Relaxed structures: SnGeO2

A uniaxial stress strained SnGeO2 along [100]. Positive strain is tensile. The atoms and the rest of the lattice relaxed, so that the only stress is the imposed one.

SnGeO2 (P4/nmm), relaxed in LDA (VASP):
{"group": "P4/nmm", "origin": 2, "cell": {"a": 3.657, "c": 8.845}, "sites": [["Ge", "2c", 0.25, 0.25, 0.8898], ["O", "2a", 0.25, 0.75, 0], ["O", "2b", 0.25, 0.75, 0.5], ["Sn", "2c", 0.25, 0.25, 0.3654]]}

SnGeO2 (P4/nmm), relaxed in rev-vdW-DF2 (CP2K):
{"group": "P4/nmm", "origin": 2, "cell": {"a": 3.779, "c": 9.497}, "sites": [["Ge", "2c", 0.25, 0.25, 0.8953], ["O", "2a", 0.25, 0.75, 0], ["O", "2b", 0.25, 0.75, 0.5], ["Sn", "2c", 0.25, 0.25, 0.3722]]}

SnGeO2 (P4/nmm), -1% uniaxial strain along [100], relaxed in r2SCAN+rVV10 (our DFT code):
{"group": "Pmmn", "origin": 2, "cell": {"a": 3.64, "b": 3.712, "c": 9.1}, "sites": [["Ge", "2b", 0.25, 0.75, 0.8923], ["O", "2a", 0.25, 0.25, 0.4979], ["O", "2a", 0.25, 0.25, 0.9986], ["Sn", "2b", 0.25, 0.75, 0.3695]]}

SnGeO2 (P4/nmm), -1% uniaxial strain along [100], relaxed in rVV10 (our DFT code):
{"group": "Pmmn", "origin": 2, "cell": {"a": 3.74, "b": 3.814, "c": 9.437}, "sites": [["Ge", "2b", 0.25, 0.75, 0.8946], ["O", "2a", 0.25, 0.25, 0.4979], ["O", "2a", 0.25, 0.25, 0.9984], ["Sn", "2b", 0.25, 0.75, 0.3723]]}

SnGeO2 (P4/nmm), -1% uniaxial strain along [100], relaxed in rev-vdW-DF2 (CP2K):
{"group": "Pmmn", "origin": 2, "cell": {"a": 3.741, "b": 3.812, "c": 9.504}, "sites": [["Ge", "2b", 0.25, 0.75, 0.8953], ["O", "2a", 0.25, 0.25, 0.4983], ["O", "2a", 0.25, 0.25, 0.9987], ["Sn", "2b", 0.25, 0.75, 0.3723]]}

SnGeO2 (P4/nmm), +1% uniaxial strain along [100], relaxed in r2SCAN+rVV10 (our DFT code):
{"group": "Pmmn", "origin": 2, "cell": {"a": 3.643, "b": 3.714, "c": 9.097}, "sites": [["Ge", "2b", 0.25, 0.75, 0.1076], ["O", "2a", 0.25, 0.25, 0.0014], ["O", "2a", 0.25, 0.25, 0.5021], ["Sn", "2b", 0.25, 0.75, 0.6304]]}

SnGeO2 (P4/nmm), +1% uniaxial strain along [100], relaxed in rVV10 (our DFT code):
{"group": "Pmmn", "origin": 2, "cell": {"a": 3.741, "b": 3.815, "c": 9.435}, "sites": [["Ge", "2b", 0.25, 0.75, 0.1054], ["O", "2a", 0.25, 0.25, 0.0016], ["O", "2a", 0.25, 0.25, 0.5021], ["Sn", "2b", 0.25, 0.75, 0.6277]]}

SnGeO2 (P4/nmm), +1% uniaxial strain along [100], relaxed in rev-vdW-DF2 (CP2K):
{"group": "Pmmn", "origin": 2, "cell": {"a": 3.746, "b": 3.817, "c": 9.496}, "sites": [["Ge", "2b", 0.25, 0.75, 0.1047], ["O", "2a", 0.25, 0.25, 0.0013], ["O", "2a", 0.25, 0.25, 0.5017], ["Sn", "2b", 0.25, 0.75, 0.6277]]}

SnGeO2 (P4/nmm), +2% uniaxial strain along [100], relaxed in r2SCAN+rVV10 (our DFT code):
{"group": "Pmmn", "origin": 2, "cell": {"a": 3.608, "b": 3.751, "c": 9.104}, "sites": [["Ge", "2b", 0.25, 0.75, 0.1075], ["O", "2a", 0.25, 0.25, 0.0028], ["O", "2a", 0.25, 0.25, 0.5041], ["Sn", "2b", 0.25, 0.75, 0.6303]]}

SnGeO2 (P4/nmm), +2% uniaxial strain along [100], relaxed in rVV10 (our DFT code):
{"group": "Pmmn", "origin": 2, "cell": {"a": 3.705, "b": 3.853, "c": 9.439}, "sites": [["Ge", "2b", 0.25, 0.75, 0.1054], ["O", "2a", 0.25, 0.25, 0.0032], ["O", "2a", 0.25, 0.25, 0.5042], ["Sn", "2b", 0.25, 0.75, 0.6276]]}

SnGeO2 (P4/nmm), +2% uniaxial strain along [100], relaxed in LDA (VASP):
{"group": "Pmmn", "origin": 2, "cell": {"a": 3.593, "b": 3.731, "c": 8.847}, "sites": [["Ge", "2b", 0.25, 0.75, 0.1101], ["O", "2a", 0.25, 0.25, 0.003], ["O", "2a", 0.25, 0.25, 0.5041], ["Sn", "2b", 0.25, 0.75, 0.6344]]}

SnGeO2 (P4/nmm), +2% uniaxial strain along [100], relaxed in rev-vdW-DF2 (CP2K):
{"group": "Pmmn", "origin": 2, "cell": {"a": 3.705, "b": 3.854, "c": 9.507}, "sites": [["Ge", "2b", 0.25, 0.75, 0.1046], ["O", "2a", 0.25, 0.25, 0.0034], ["O", "2a", 0.25, 0.25, 0.5044], ["Sn", "2b", 0.25, 0.75, 0.6275]]}

SnGeO2 (P4/nmm), +2% uniaxial strain along [100], other dimensions held, relaxed in r2SCAN+rVV10 (our DFT code):
{"group": "Pmmn", "origin": 2, "cell": {"a": 3.677, "b": 3.751, "c": 9.096}, "sites": [["Ge", "2b", 0.25, 0.75, 0.1064], ["O", "2a", 0.25, 0.25, 0.0014], ["O", "2a", 0.25, 0.25, 0.502], ["Sn", "2b", 0.25, 0.75, 0.6294]]}

SnGeO2 (P4/nmm), +2% uniaxial strain along [100], other dimensions held, relaxed in rVV10 (our DFT code):
{"group": "Pmmn", "origin": 2, "cell": {"a": 3.778, "b": 3.853, "c": 9.434}, "sites": [["Ge", "2b", 0.25, 0.75, 0.1041], ["O", "2a", 0.25, 0.25, 0.0016], ["O", "2a", 0.25, 0.25, 0.502], ["Sn", "2b", 0.25, 0.75, 0.6266]]}

SnGeO2 (P4/nmm), +2% uniaxial strain along [100], other dimensions held, relaxed in rev-vdW-DF2 (CP2K):
{"group": "Pmmn", "origin": 2, "cell": {"a": 3.779, "b": 3.854, "c": 9.498}, "sites": [["Ge", "2b", 0.25, 0.75, 0.1034], ["O", "2a", 0.25, 0.25, 0.0015], ["O", "2a", 0.25, 0.25, 0.5019], ["Sn", "2b", 0.25, 0.75, 0.6267]]}
